PdPtTe2 (P-6m2)

This crystal was derived from PtTe (P63/mmc) by making a 2 + 2 superlattice of Pt and Pd (0001) planes.

Structure relaxed by r2SCAN in the program VASP. Relaxed separately: PBEsol (VASP) and the machine-learned potential SevenNet-l3i5.

Computing times, on virtual CPUs of a shared Intel Xeon server
Method | k-points | One run
r2SCAN (VASP) | 11×11×4 | 2.6 min on 2 CPUs
PBEsol (VASP) | 11×11×4 | 2.5 min on 1 CPU
SevenNet-l3i5 | n/a | under 1 s on 1 CPU
One run is the wall time to compute the 8-atom cell from scratch, at fixed geometry with those k-points, plus any analysis of its bands, orbitals and charges, which differs between methods.

The density of states is a broadened average over interpolated bands, and can be 20% or more from the value at the Fermi level itself.

data_PdPtTe2
_symmetry_space_group_name_H-M 'P-6m2'
_symmetry_Int_Tables_number 187
_cell_length_a 4.199
_cell_length_b 4.199
_cell_length_c 11.436
_cell_angle_alpha 90
_cell_angle_beta 90
_cell_angle_gamma 120
loop_
_atom_site_label
_atom_site_fract_x
_atom_site_fract_y
_atom_site_fract_z
Te1 0.3333 0.6667 0
Te2 0.3333 0.6667 0.5
Te3 0.6667 0.3333 0.2535
Pd1 0 0 0.1243
Pt1 0 0 0.3744

At 0 K, SevenNet-l3i5 finds it unstable, with imaginary vibration at the zone centre (down to 31i cm⁻¹).

Method | Formation energy (eV/atom) | Volume per atom (Å³) | Density of states within 0.4 eV of E_F (states/eV per atom)
r2SCAN | −0.284 | 21.82 | 0.52
PBEsol | −0.301 | 21.20 | 0.53
SevenNet-l3i5 | −0.314 | 22.40 | n/a

It has no band gap in r2SCAN, and the states at the Fermi level are mainly Te p, Pd d and Pt d.